Relaxed structures: InGaSSe

A uniaxial stress strained InGaSSe along [11-20]. Positive strain is tensile. Indices refer to the conventional cell of the ordered crystal (R3m). The atoms and the rest of the lattice relaxed, so that the only stress is the imposed one.

InGaSSe (R3m), relaxed in r2SCAN+D3(BJ) (VASP):
{"group": "R3m", "cell": {"a": 3.805, "c": 24.299}, "sites": [["Ga", "3a", 0, 0, 0.0015], ["In", "3a", 0, 0, 0.1091], ["S", "3a", 0, 0, 0.8256], ["Se", "3a", 0, 0, 0.6215]]}

InGaSSe (R3m), -3% uniaxial strain along [11-20], relaxed in r2SCAN+D3(BJ) (VASP):
{"group": "Cm", "cell": {"a": 6.644, "b": 3.691, "c": 8.426, "beta": 104.57}, "sites": [["Ga", "2a", 0.0021, 0, 0.0055], ["In", "2a", 0.1041, 0, 0.3259], ["S", "2a", 0.3242, 0.5, 0.4774], ["Se", "2a", 0.1273, 0.5, 0.8643]]}

InGaSSe (R3m), -3% uniaxial strain along [11-20], relaxed in PBE+D3(BJ) (VASP):
{"group": "Cm", "cell": {"a": 6.668, "b": 3.705, "c": 8.328, "beta": 104.82}, "sites": [["Ga", "2a", 0.0011, 0, 0.003], ["In", "2a", 0.1051, 0, 0.3288], ["S", "2a", 0.3265, 0.5, 0.4842], ["Se", "2a", 0.125, 0.5, 0.8571]]}

InGaSSe (R3m), -1.5% uniaxial strain along [11-20], relaxed in r2SCAN+D3(BJ) (VASP):
{"group": "Cm", "cell": {"a": 6.617, "b": 3.748, "c": 8.412, "beta": 104.85}, "sites": [["Ga", "2a", 0.0019, 0, 0.0051], ["In", "2a", 0.1065, 0, 0.3265], ["S", "2a", 0.3248, 0.5, 0.477], ["Se", "2a", 0.1245, 0.5, 0.8646]]}

InGaSSe (R3m), -1.5% uniaxial strain along [11-20], relaxed in PBE+D3(BJ) (VASP):
{"group": "Cm", "cell": {"a": 6.642, "b": 3.762, "c": 8.311, "beta": 105.11}, "sites": [["Ga", "2a", 0.0009, 0, 0.0025], ["In", "2a", 0.1076, 0, 0.3295], ["S", "2a", 0.3271, 0.5, 0.4839], ["Se", "2a", 0.1221, 0.5, 0.8573]]}

InGaSSe (R3m), +1.5% uniaxial strain along [11-20], relaxed in r2SCAN+D3(BJ) (VASP) (doubtful):
{"group": "Cm", "cell": {"a": 6.564, "b": 3.862, "c": 8.372, "beta": 105.55}, "sites": [["Ga", "2a", 0.0009, 0, 0.0038], ["In", "2a", 0.1118, 0, 0.3281], ["S", "2a", 0.3268, 0.5, 0.4767], ["Se", "2a", 0.1182, 0.5, 0.8645]]}

InGaSSe (R3m), +1.5% uniaxial strain along [11-20], relaxed in PBE+D3(BJ) (VASP):
{"group": "Cm", "cell": {"a": 6.589, "b": 3.877, "c": 8.279, "beta": 105.76}, "sites": [["Ga", "2a", 0.4998, 0.5, 0.9986], ["In", "2a", 0.3873, 0.5, 0.669], ["S", "2a", 0.1712, 0, 0.5167], ["Se", "2a", 0.3841, 0, 0.1425]]}

InGaSSe (R3m), +3% uniaxial strain along [11-20], relaxed in r2SCAN+D3(BJ) (VASP):
{"group": "Cm", "cell": {"a": 6.536, "b": 3.919, "c": 8.35, "beta": 105.9}, "sites": [["Ga", "2a", 0.5, 0.5, 0.9969], ["In", "2a", 0.3852, 0.5, 0.671], ["S", "2a", 0.1719, 0, 0.5234], ["Se", "2a", 0.3853, 0, 0.1356]]}

InGaSSe (R3m), +3% uniaxial strain along [11-20], relaxed in PBE+D3(BJ) (VASP):
{"group": "Cm", "cell": {"a": 6.562, "b": 3.934, "c": 8.258, "beta": 106.12}, "sites": [["Ga", "2a", 0.0003, 0, 0.9993], ["In", "2a", 0.3846, 0.5, 0.6681], ["S", "2a", 0.1701, 0, 0.5169], ["Se", "2a", 0.3874, 0, 0.1426]]}

InGaSSe (R3m), +3% uniaxial strain along [11-20], other dimensions held, relaxed in r2SCAN+D3(BJ) (VASP):
{"group": "Cm", "cell": {"a": 6.591, "b": 3.919, "c": 8.391, "beta": 105.18}, "sites": [["Ga", "2a", 0.0019, 0, 0.0044], ["In", "2a", 0.112, 0, 0.328], ["S", "2a", 0.3235, 0.5, 0.4736], ["Se", "2a", 0.1203, 0.5, 0.8672]]}

InGaSSe (R3m), +3% uniaxial strain along [11-20], other dimensions held, relaxed in PBE+D3(BJ) (VASP):
{"group": "Cm", "cell": {"a": 6.616, "b": 3.934, "c": 8.296, "beta": 105.42}, "sites": [["Ga", "2a", 0.0017, 0, 0.0018], ["In", "2a", 0.1125, 0, 0.331], ["S", "2a", 0.3253, 0.5, 0.4803], ["Se", "2a", 0.1182, 0.5, 0.86]]}
